Tetragonal MgIr2CoC from first principles

MgIr2CoC was derived from MgRh2CoC (P4/mmm) by replacing Rh by Ir.

Our DFT code relaxed the cell in r2SCAN, with our DFT code's soft PAW datasets, plane waves to 500 eV, Gaussian smearing of 0.1 eV. That geometry also served for LDA+SOC (VASP). A copy was also relaxed with the hybrid HSE06 (our DFT code) and PBEsol (our DFT code).

Computing times, on virtual CPUs of a shared AMD EPYC server
Method | k-points | One run
r2SCAN (our DFT code) | 9×9×10 | 58 s on 1 CPU
PBEsol (our DFT code) | 9×9×10 | 34 s on 1 CPU
LDA+SOC (VASP) | 9×9×10 | not given
MS-B86bl (VASP) | 9×9×10 | not given
MS2 (VASP) | 9×9×10 | not given
HSE06 (our DFT code) | 7×7×8 | 66 s on 4 CPUs
PBEsol+DMFT (w2dynamics) | 14×14×14 | not given
One run is the wall time to compute the 5-atom cell from scratch, at fixed geometry with those k-points, plus any analysis of its bands, orbitals and charges, which differs between methods. DMFT's k-points and times are for primitive cells, which can have fewer atoms, and one run covers its bands and all the iterations of its loop.

r2SCAN tends to overstate a metal's moments. The formation energy's elemental references include diamond-cubic C. HSE06 tends to make a metal's bands too wide and its moments too large, so a GGA is often nearer to measurement. The density of states is a broadened average over interpolated bands, and can be 20% or more from the value at the Fermi level itself. The spins were started parallel, and another order may lie lower. A review of the runs doubts the bulk modulus, shear modulus and density of states from HSE06 (our DFT code), as the run may have ended in a false, metastable or unconverged electronic or spin state.

Property | r2SCAN | HSE06 | PBEsol | LDA+SOC
Formation energy (eV/atom) | −0.088 | −0.207 | −0.056 | n/a
Spin moment per atom (μB) | 0.33 | 0.40 | 0.07 | 0.10
Volume per atom (Å³) | 12.71 | 12.78 | 12.30 | n/a
Bulk modulus (GPa) | 222 | n/a | 239 | n/a
Density of states at E_F (states/eV per atom) | 0.29 | 0.19 | 0.62 | 0.70
Shear modulus (GPa) | 108 | n/a | 123 | n/a

It has no band gap in r2SCAN, and the states at the Fermi level are mainly Co d and Ir d. It has none in HSE06 either. The machine-learned potential SevenNet-l3i5 disagrees on the shear modulus, giving 52 GPa. Dynamical mean-field theory (PBEsol+DMFT in w2dynamics; U = 7.3 eV and J = 0.88 eV on Co d) describes the paramagnet at 600 K. Such results depend on U and J. The paramagnet is a metal whose quasiparticles are damped, so its mass enhancement is rough. It has a mass enhancement of 2.1 and unscreened d moments of up to 0.8 μB.

At 0 K, PBEsol finds no imaginary vibration at the zone centre, though HSE06 finds it unstable against strain.

The crystal is tetragonal (P4/mmm). Its primitive cell in extended XYZ format, in Å:
5
Lattice="4.0282 0 0 0 4.0282 0 0 0 3.9156" pbc="T T T"
C 2.014 2.014 1.958
Mg 0 0 0
Co 2.014 2.014 0
Ir 0 2.014 1.958
Ir 2.014 0 1.958